Relaxed structures: CaLa2Ir

Hydrostatic pressure was applied to CaLa2Ir. The atoms and the lattice relaxed at each pressure.

CaLa2Ir (R3m), relaxed in AM05 (VASP):
{"group": "R3m", "cell": {"a": 4.154, "c": 28.884}, "sites": [["Ca", "3a", 0, 0, 0.9998], ["Ir", "3a", 0, 0, 0.1647], ["La", "3a", 0, 0, 0.5503], ["La", "3a", 0, 0, 0.7795]]}

CaLa2Ir (R3m), relaxed in SOGGA (VASP):
{"group": "R3m", "cell": {"a": 4.137, "c": 28.545}, "sites": [["Ca", "3a", 0, 0, 0.9998], ["Ir", "3a", 0, 0, 0.1647], ["La", "3a", 0, 0, 0.5509], ["La", "3a", 0, 0, 0.7789]]}

CaLa2Ir (R3m), relaxed in r2SCAN+SOC (our DFT code):
{"group": "R3m", "cell": {"a": 4.205, "c": 29.759}, "sites": [["Ca", "3a", 0, 0, 0.0002], ["Ir", "3a", 0, 0, 0.1646], ["La", "3a", 0, 0, 0.549], ["La", "3a", 0, 0, 0.7805]]}

CaLa2Ir (R3m), relaxed in optB88-vdW (SIESTA):
{"group": "R3m", "cell": {"a": 4.182, "c": 27.976}, "sites": [["Ca", "3a", 0, 0, 0.999], ["Ir", "3a", 0, 0, 0.1652], ["La", "3a", 0, 0, 0.5534], ["La", "3a", 0, 0, 0.7766]]}

CaLa2Ir (R3m), at 2 GPa, relaxed in r2SCAN (our DFT code):
{"group": "R3m", "cell": {"a": 4.149, "c": 28.196}, "sites": [["Ca", "3a", 0, 0, 0.9998], ["Ir", "3a", 0, 0, 0.8355], ["La", "3a", 0, 0, 0.2226], ["La", "3a", 0, 0, 0.4478]]}

CaLa2Ir (R3m), at 2 GPa, relaxed in PBEsol (our DFT code):
{"group": "R3m", "cell": {"a": 4.095, "c": 27.363}, "sites": [["Ca", "3a", 0, 0, 0], ["Ir", "3a", 0, 0, 0.8355], ["La", "3a", 0, 0, 0.2238], ["La", "3a", 0, 0, 0.4464]]}

CaLa2Ir (R3m), at 2 GPa, relaxed in AM05 (VASP):
{"group": "R3m", "cell": {"a": 4.093, "c": 27.615}, "sites": [["Ca", "3a", 0, 0, 0.9998], ["Ir", "3a", 0, 0, 0.1646], ["La", "3a", 0, 0, 0.5532], ["La", "3a", 0, 0, 0.7767]]}

CaLa2Ir (R3m), at 2 GPa, relaxed in SOGGA (VASP):
{"group": "R3m", "cell": {"a": 4.076, "c": 27.383}, "sites": [["Ca", "3a", 0, 0, 0.9999], ["Ir", "3a", 0, 0, 0.1645], ["La", "3a", 0, 0, 0.5536], ["La", "3a", 0, 0, 0.7762]]}

CaLa2Ir (R3m), at 2 GPa, relaxed in r2SCAN+SOC (our DFT code):
{"group": "R3m", "cell": {"a": 4.157, "c": 28.052}, "sites": [["Ca", "3a", 0, 0, 0.9996], ["Ir", "3a", 0, 0, 0.8356], ["La", "3a", 0, 0, 0.2226], ["La", "3a", 0, 0, 0.4478]]}

CaLa2Ir (R3m), at 2 GPa, relaxed in HSE06 (our DFT code):
{"group": "R3m", "cell": {"a": 4.159, "c": 28.393}, "sites": [["Ca", "3a", 0, 0, 0], ["Ir", "3a", 0, 0, 0.8354], ["La", "3a", 0, 0, 0.2218], ["La", "3a", 0, 0, 0.4486]]}

CaLa2Ir (R3m), at 4 GPa, relaxed in r2SCAN (our DFT code):
{"group": "R3m", "cell": {"a": 4.101, "c": 27.082}, "sites": [["Ca", "3a", 0, 0, 0.0004], ["Ir", "3a", 0, 0, 0.1642], ["La", "3a", 0, 0, 0.5546], ["La", "3a", 0, 0, 0.7751]]}

CaLa2Ir (R3m), at 4 GPa, relaxed in PBEsol (our DFT code):
{"group": "R3m", "cell": {"a": 4.038, "c": 26.551}, "sites": [["Ca", "3a", 0, 0, 0.0002], ["Ir", "3a", 0, 0, 0.1643], ["La", "3a", 0, 0, 0.5558], ["La", "3a", 0, 0, 0.774]]}

CaLa2Ir (R3m), at 4 GPa, relaxed in AM05 (VASP):
{"group": "R3m", "cell": {"a": 4.036, "c": 26.785}, "sites": [["Ca", "3a", 0, 0, 0], ["Ir", "3a", 0, 0, 0.8356], ["La", "3a", 0, 0, 0.2255], ["La", "3a", 0, 0, 0.4446]]}

CaLa2Ir (R3m), at 4 GPa, relaxed in SOGGA (VASP):
{"group": "R3m", "cell": {"a": 4.019, "c": 26.597}, "sites": [["Ca", "3a", 0, 0, 0.9999], ["Ir", "3a", 0, 0, 0.8356], ["La", "3a", 0, 0, 0.226], ["La", "3a", 0, 0, 0.4442]]}

CaLa2Ir (R3m), at 4 GPa, relaxed in r2SCAN+SOC (our DFT code):
{"group": "R3m", "cell": {"a": 4.112, "c": 26.931}, "sites": [["Ca", "3a", 0, 0, 0.9994], ["Ir", "3a", 0, 0, 0.8359], ["La", "3a", 0, 0, 0.225], ["La", "3a", 0, 0, 0.4455]]}

CaLa2Ir (R3m), at 4 GPa, relaxed in HSE06 (our DFT code):
{"group": "R3m", "cell": {"a": 4.112, "c": 27.385}, "sites": [["Ca", "3a", 0, 0, 0.9999], ["Ir", "3a", 0, 0, 0.8355], ["La", "3a", 0, 0, 0.2238], ["La", "3a", 0, 0, 0.4465]]}

CaLa2Ir (R3m), at 6 GPa, relaxed in r2SCAN (our DFT code):
{"group": "R3m", "cell": {"a": 4.065, "c": 26.124}, "sites": [["Ca", "3a", 0, 0, 0.0008], ["Ir", "3a", 0, 0, 0.1639], ["La", "3a", 0, 0, 0.5566], ["La", "3a", 0, 0, 0.773]]}

CaLa2Ir (R3m), at 6 GPa, relaxed in PBEsol (our DFT code):
{"group": "R3m", "cell": {"a": 3.989, "c": 25.883}, "sites": [["Ca", "3a", 0, 0, 0.9996], ["Ir", "3a", 0, 0, 0.8359], ["La", "3a", 0, 0, 0.228], ["La", "3a", 0, 0, 0.4423]]}

CaLa2Ir (R3m), at 6 GPa, relaxed in AM05 (VASP):
{"group": "R3m", "cell": {"a": 3.985, "c": 26.112}, "sites": [["Ca", "3a", 0, 0, 0.9998], ["Ir", "3a", 0, 0, 0.8358], ["La", "3a", 0, 0, 0.2275], ["La", "3a", 0, 0, 0.4427]]}

CaLa2Ir (R3m), at 6 GPa, relaxed in SOGGA (VASP):
{"group": "R3m", "cell": {"a": 3.967, "c": 25.967}, "sites": [["Ca", "3a", 0, 0, 0.0003], ["Ir", "3a", 0, 0, 0.1642], ["La", "3a", 0, 0, 0.5577], ["La", "3a", 0, 0, 0.7721]]}

CaLa2Ir (R3m), at 6 GPa, relaxed in r2SCAN+SOC (our DFT code):
{"group": "R3m", "cell": {"a": 4.078, "c": 25.959}, "sites": [["Ca", "3a", 0, 0, 0.999], ["Ir", "3a", 0, 0, 0.8362], ["La", "3a", 0, 0, 0.227], ["La", "3a", 0, 0, 0.4435]]}

CaLa2Ir (R3m), at 6 GPa, relaxed in HSE06 (our DFT code):
{"group": "R3m", "cell": {"a": 4.072, "c": 26.495}, "sites": [["Ca", "3a", 0, 0, 0.0002], ["Ir", "3a", 0, 0, 0.1644], ["La", "3a", 0, 0, 0.5555], ["La", "3a", 0, 0, 0.7742]]}

CaLa2Ir (R3m), at 6 GPa, relaxed in optB88-vdW (SIESTA):
{"group": "R3m", "cell": {"a": 4.03, "c": 25.69}, "sites": [["Ca", "3a", 0, 0, 0.0007], ["Ir", "3a", 0, 0, 0.1641], ["La", "3a", 0, 0, 0.5592], ["La", "3a", 0, 0, 0.7703]]}
